Relaxed structures: CaMgAu2

In CaMgAu2, every Ca atom was replaced by Sc or Sr. Each began in the structure of CaMgAu2, and the atoms and the lattice relaxed within its symmetry.

CaMgAu2 (P4/mmm), relaxed in PBEsol (our DFT code):
{"group": "P4/mmm", "cell": {"a": 3.43, "c": 6.827}, "sites": [["Au", "2h", 0.5, 0.5, 0.2821], ["Ca", "1a", 0, 0, 0], ["Mg", "1b", 0, 0, 0.5]]}

CaMgAu2 (P4/mmm), relaxed in LDA (Quantum ESPRESSO):
{"group": "P4/mmm", "cell": {"a": 3.38, "c": 6.735}, "sites": [["Au", "2h", 0.5, 0.5, 0.2817], ["Ca", "1a", 0, 0, 0], ["Mg", "1b", 0, 0, 0.5]]}

CaMgAu2 (P4/mmm), relaxed in MS-B86bl (VASP):
{"group": "P4/mmm", "cell": {"a": 3.482, "c": 6.902}, "sites": [["Au", "2h", 0.5, 0.5, 0.2875], ["Ca", "1a", 0, 0, 0], ["Mg", "1b", 0, 0, 0.5]]}

CaMgAu2 (P4/mmm), relaxed in r2SCAN+SOC (our DFT code):
{"group": "P4/mmm", "cell": {"a": 3.438, "c": 6.882}, "sites": [["Au", "2h", 0.5, 0.5, 0.2845], ["Ca", "1a", 0, 0, 0], ["Mg", "1b", 0, 0, 0.5]]}

CaMgAu2 (P4/mmm), relaxed in HSE06 (our DFT code):
{"group": "P4/mmm", "cell": {"a": 3.475, "c": 6.958}, "sites": [["Au", "2h", 0.5, 0.5, 0.2843], ["Ca", "1a", 0, 0, 0], ["Mg", "1b", 0, 0, 0.5]]}

CaMgAu2 (P4/mmm), relaxed in AM05 (SIESTA):
{"group": "P4/mmm", "cell": {"a": 3.433, "c": 6.916}, "sites": [["Au", "2h", 0.5, 0.5, 0.2782], ["Ca", "1a", 0, 0, 0], ["Mg", "1b", 0, 0, 0.5]]}

ScMgAu2 (P4/mmm), relaxed in PBEsol (our DFT code):
{"group": "P4/mmm", "cell": {"a": 3.282, "c": 6.759}, "sites": [["Au", "2h", 0.5, 0.5, 0.2482], ["Mg", "1b", 0, 0, 0.5], ["Sc", "1a", 0, 0, 0]]}

ScMgAu2 (P4/mmm), relaxed in MS-B86bl (VASP):
{"group": "P4/mmm", "cell": {"a": 3.309, "c": 6.801}, "sites": [["Au", "2h", 0.5, 0.5, 0.2505], ["Mg", "1b", 0, 0, 0.5], ["Sc", "1a", 0, 0, 0]]}

ScMgAu2 (P4/mmm), relaxed in r2SCAN+SOC (our DFT code):
{"group": "P4/mmm", "cell": {"a": 3.34, "c": 6.595}, "sites": [["Au", "2h", 0.5, 0.5, 0.249], ["Mg", "1b", 0, 0, 0.5], ["Sc", "1a", 0, 0, 0]]}

ScMgAu2 (P4/mmm), relaxed in HSE06 (our DFT code):
{"group": "P4/mmm", "cell": {"a": 3.383, "c": 6.571}, "sites": [["Au", "2h", 0.5, 0.5, 0.2444], ["Mg", "1b", 0, 0, 0.5], ["Sc", "1a", 0, 0, 0]]}

ScMgAu2 (P4/mmm), relaxed in AM05 (SIESTA):
{"group": "P4/mmm", "cell": {"a": 3.295, "c": 6.74}, "sites": [["Au", "2h", 0.5, 0.5, 0.2463], ["Mg", "1b", 0, 0, 0.5], ["Sc", "1a", 0, 0, 0]]}

SrMgAu2 (P4/mmm), relaxed in PBEsol (our DFT code):
{"group": "P4/mmm", "cell": {"a": 3.533, "c": 7.026}, "sites": [["Au", "2h", 0.5, 0.5, 0.2968], ["Mg", "1b", 0, 0, 0.5], ["Sr", "1a", 0, 0, 0]]}

SrMgAu2 (P4/mmm), relaxed in LDA (Quantum ESPRESSO):
{"group": "P4/mmm", "cell": {"a": 3.476, "c": 6.955}, "sites": [["Au", "2h", 0.5, 0.5, 0.2967], ["Mg", "1b", 0, 0, 0.5], ["Sr", "1a", 0, 0, 0]]}

SrMgAu2 (P4/mmm), relaxed in MS-B86bl (VASP):
{"group": "P4/mmm", "cell": {"a": 3.584, "c": 7.115}, "sites": [["Au", "2h", 0.5, 0.5, 0.3008], ["Mg", "1b", 0, 0, 0.5], ["Sr", "1a", 0, 0, 0]]}

SrMgAu2 (P4/mmm), relaxed in r2SCAN+SOC (our DFT code):
{"group": "P4/mmm", "cell": {"a": 3.552, "c": 7.079}, "sites": [["Au", "2h", 0.5, 0.5, 0.2991], ["Mg", "1b", 0, 0, 0.5], ["Sr", "1a", 0, 0, 0]]}

SrMgAu2 (P4/mmm), relaxed in HSE06 (our DFT code):
{"group": "P4/mmm", "cell": {"a": 3.582, "c": 7.17}, "sites": [["Au", "2h", 0.5, 0.5, 0.2983], ["Mg", "1b", 0, 0, 0.5], ["Sr", "1a", 0, 0, 0]]}

SrMgAu2 (P4/mmm), relaxed in AM05 (SIESTA):
{"group": "P4/mmm", "cell": {"a": 3.531, "c": 7.148}, "sites": [["Au", "2h", 0.5, 0.5, 0.2944], ["Mg", "1b", 0, 0, 0.5], ["Sr", "1a", 0, 0, 0]]}

SrMgAu2 (P4/mmm), held on the lattice of CaMgAu2, relaxed in r2SCAN (our DFT code):
{"group": "P4/mmm", "cell": {"a": 3.456, "c": 6.876}, "sites": [["Au", "2h", 0.5, 0.5, 0.2949], ["Mg", "1b", 0, 0, 0.5], ["Sr", "1a", 0, 0, 0]]}

SrMgAu2 (P4/mmm), held on the lattice of CaMgAu2, relaxed in PBEsol (our DFT code):
{"group": "P4/mmm", "cell": {"a": 3.43, "c": 6.827}, "sites": [["Au", "2h", 0.5, 0.5, 0.2935], ["Mg", "1b", 0, 0, 0.5], ["Sr", "1a", 0, 0, 0]]}

SrMgAu2 (P4/mmm), held on the lattice of CaMgAu2, relaxed in LDA (Quantum ESPRESSO):
{"group": "P4/mmm", "cell": {"a": 3.38, "c": 6.735}, "sites": [["Au", "2h", 0.5, 0.5, 0.293], ["Mg", "1b", 0, 0, 0.5], ["Sr", "1a", 0, 0, 0]]}

SrMgAu2 (P4/mmm), held on the lattice of CaMgAu2, relaxed in MS-B86bl (VASP):
{"group": "P4/mmm", "cell": {"a": 3.482, "c": 6.904}, "sites": [["Au", "2h", 0.5, 0.5, 0.2971], ["Mg", "1b", 0, 0, 0.5], ["Sr", "1a", 0, 0, 0]]}

SrMgAu2 (P4/mmm), held on the lattice of CaMgAu2, relaxed in r2SCAN+SOC (our DFT code):
{"group": "P4/mmm", "cell": {"a": 3.439, "c": 6.878}, "sites": [["Au", "2h", 0.5, 0.5, 0.2957], ["Mg", "1b", 0, 0, 0.5], ["Sr", "1a", 0, 0, 0]]}

SrMgAu2 (P4/mmm), held on the lattice of CaMgAu2, relaxed in HSE06 (our DFT code):
{"group": "P4/mmm", "cell": {"a": 3.476, "c": 6.955}, "sites": [["Au", "2h", 0.5, 0.5, 0.2949], ["Mg", "1b", 0, 0, 0.5], ["Sr", "1a", 0, 0, 0]]}

SrMgAu2 (P4/mmm), held on the lattice of CaMgAu2, relaxed in AM05 (SIESTA):
{"group": "P4/mmm", "cell": {"a": 3.433, "c": 6.916}, "sites": [["Au", "2h", 0.5, 0.5, 0.2912], ["Mg", "1b", 0, 0, 0.5], ["Sr", "1a", 0, 0, 0]]}
